Relaxed structures: GeBiSbS4

Hydrostatic pressure was applied to GeBiSbS4. The atoms and the lattice relaxed at each pressure.

GeBiSbS4 (I-4m2), at 2 GPa, relaxed in PBEsol (VASP):
{"group": "I-4m2", "cell": {"a": 5.435, "c": 10.628}, "sites": [["Bi", "2d", 0, 0.5, 0.75], ["Ge", "2a", 0, 0, 0], ["S", "4e", 0, 0, 0.2467], ["S", "4f", 0, 0.5, 0.0105], ["Sb", "2b", 0, 0, 0.5]]}

GeBiSbS4 (I-4m2), at 4 GPa, relaxed in PBEsol (VASP):
{"group": "I-4m2", "cell": {"a": 5.392, "c": 10.519}, "sites": [["Bi", "2d", 0, 0.5, 0.75], ["Ge", "2a", 0, 0, 0], ["S", "4e", 0, 0, 0.2458], ["S", "4f", 0, 0.5, 0.0128], ["Sb", "2b", 0, 0, 0.5]]}

GeBiSbS4 (I-4m2), at 6 GPa, relaxed in PBEsol (VASP):
{"group": "I-4m2", "cell": {"a": 5.353, "c": 10.421}, "sites": [["Bi", "2d", 0, 0.5, 0.75], ["Ge", "2a", 0, 0, 0], ["S", "4e", 0, 0, 0.2452], ["S", "4f", 0, 0.5, 0.0148], ["Sb", "2b", 0, 0, 0.5]]}

GeBiSbS4 (I-4m2), at 8 GPa, relaxed in PBEsol (VASP):
{"group": "I-4m2", "cell": {"a": 5.318, "c": 10.334}, "sites": [["Bi", "2d", 0, 0.5, 0.75], ["Ge", "2a", 0, 0, 0], ["S", "4e", 0, 0, 0.2446], ["S", "4f", 0, 0.5, 0.0166], ["Sb", "2b", 0, 0, 0.5]]}
